Relaxed structures: LaSe

In LaSe, every La atom was replaced by Sc or Y. Each began in the structure of LaSe, and the atoms and the lattice relaxed within its symmetry.

LaSe (Fm-3m), relaxed in r2SCAN+rVV10 (VASP):
{"group": "Fm-3m", "cell": {"a": 6.083}, "sites": [["La", "4a", 0, 0, 0], ["Se", "4b", 0, 0, 0.5]]}

LaSe (Fm-3m), relaxed in rev-vdW-DF2 (CP2K):
{"group": "Fm-3m", "cell": {"a": 6.103}, "sites": [["La", "4a", 0, 0, 0], ["Se", "4b", 0, 0, 0.5]]}

ScSe (Fm-3m), relaxed in PBEsol (VASP):
{"group": "Fm-3m", "cell": {"a": 5.402}, "sites": [["Sc", "4a", 0, 0, 0], ["Se", "4b", 0, 0, 0.5]]}

ScSe (Fm-3m), relaxed in r2SCAN+rVV10 (VASP):
{"group": "Fm-3m", "cell": {"a": 5.452}, "sites": [["Sc", "4a", 0, 0, 0], ["Se", "4b", 0, 0, 0.5]]}

ScSe (Fm-3m), relaxed in rev-vdW-DF2 (CP2K):
{"group": "Fm-3m", "cell": {"a": 5.457}, "sites": [["Sc", "4a", 0, 0, 0], ["Se", "4b", 0, 0, 0.5]]}

YSe (Fm-3m), relaxed in r2SCAN+rVV10 (VASP):
{"group": "Fm-3m", "cell": {"a": 5.742}, "sites": [["Se", "4b", 0, 0, 0.5], ["Y", "4a", 0, 0, 0]]}

YSe (Fm-3m), relaxed in rev-vdW-DF2 (CP2K):
{"group": "Fm-3m", "cell": {"a": 5.746}, "sites": [["Se", "4b", 0, 0, 0.5], ["Y", "4a", 0, 0, 0]]}

ScSe (Fm-3m), held on the lattice of LaSe, relaxed in PBEsol (VASP):
{"group": "Fm-3m", "cell": {"a": 6.019}, "sites": [["Sc", "4a", 0, 0, 0], ["Se", "4b", 0, 0, 0.5]]}

ScSe (Fm-3m), held on the lattice of LaSe, relaxed in LDA (GPAW):
{"group": "Fm-3m", "cell": {"a": 5.979}, "sites": [["Sc", "4a", 0, 0, 0], ["Se", "4b", 0, 0, 0.5]]}

ScSe (Fm-3m), held on the lattice of LaSe, relaxed in r2SCAN+rVV10 (VASP):
{"group": "Fm-3m", "cell": {"a": 6.083}, "sites": [["Sc", "4a", 0, 0, 0], ["Se", "4b", 0, 0, 0.5]]}

ScSe (Fm-3m), held on the lattice of LaSe, relaxed in rev-vdW-DF2 (CP2K):
{"group": "Fm-3m", "cell": {"a": 6.103}, "sites": [["Sc", "4a", 0, 0, 0], ["Se", "4b", 0, 0, 0.5]]}
